Crystal record: HfTiS2Se2 (P2/m)

The starting structure is that of HfSe2 (P-3m1), with half of the Hf replaced by Ti and half of the Se replaced by S in one ordered arrangement.

Structure relaxed by PBE+D3(BJ) in the program VASP.

Computing times, on virtual CPUs of a shared server
Method | k-points | One run
PBE+D3(BJ) (VASP) | 6×10×6 | 3.2 min on 1 CPU
One run is the wall time to compute the 6-atom cell from scratch, at fixed geometry with those k-points, plus any analysis of its bands, orbitals and charges, which differs between methods.

The density of states is a broadened average over interpolated bands, and can be 20% or more from the value at the Fermi level itself. The orbitals' densities at the program's own Fermi level add up to more than the PBE+D3(BJ) density of states. Two such values in three are over 10% too low, and some by half. The formation energy's elemental references include the S8 molecule.

The crystal is monoclinic (P2/m). Its primitive cell in JSON:
{"lattice_angstrom": [[5.8261, 0.0, 0.0591], [0.0, -3.5452, 0.0], [-0.0602, 0.0, -6.1424]], "species": ["S", "S", "Ti", "Se", "Se", "Hf"], "fractional": [[0.7555, 0.0, 0.3184], [0.2445, 0.0, 0.6816], [0.0, 0.0, 0.0], [0.2717, 0.5, 0.1613], [0.7283, 0.5, 0.8387], [0.0, 0.5, 0.5]]}

Property | PBE+D3(BJ)
Formation energy (eV/atom) | −1.380
Volume per atom (Å³) | 21.14
Density of states at E_F (states/eV per atom) | 0.13

It has no band gap in PBE+D3(BJ), and the states at the Fermi level are mainly Ti d and Se p.